Hexagonal Pt4Pb3Si3 from first principles

This crystal was modelled from Pt4Sn3Si3 (P-6m2; itself made from Pt2Sn3 by substitution) by replacing Sn by Pb.

Method
Structure relaxed by PBE in the program VASP.

Computing times, on virtual CPUs of a shared server
Method | k-points | One run
PBE (VASP) | 9×9×3 | 3.7 min on 1 CPU
r2SCAN+rVV10 (VASP) | 9×9×3 | 12 min on 2 CPUs
One run is the wall time to compute the 10-atom cell from scratch, at fixed geometry with those k-points, plus any analysis of its bands, orbitals and charges, which differs between methods.

An atom moved by 0.9 Å as the cell relaxed, so its bonds may not be those that it was built with. The cell's proportions changed by 45% as it relaxed. A machine-learned potential finds that this structure, once disturbed, distorts and gains at least 48 meV per atom. The density of states is a broadened average over interpolated bands, and can be 20% or more from the value at the Fermi level itself.

Structure
The crystal is hexagonal (P-6m2). Its primitive cell in POSCAR format:
Pt4Pb3Si3
1.0
3.8644 0 0
-1.9322 3.3467 0
0 0 17.3733
Si Pb Pt
3 3 4
Direct
0.6667 0.3333 0.8693
0.6667 0.3333 0.1307
0 0 0.5
0.3333 0.6667 0.6772
0.3333 0.6667 0.3228
0 0 0
0.3333 0.6667 0.8373
0.6667 0.3333 0.4241
0.3333 0.6667 0.1627
0.6667 0.3333 0.5759

Properties
Property | PBE
Formation energy (eV/atom) | −0.221
Volume per atom (Å³) | 22.47
Density of states at E_F (states/eV per atom) | 0.46

It has no band gap in PBE. The machine-learned potential PET-MAD-S 1.6 has no result, as it relaxes the crystal to another structure.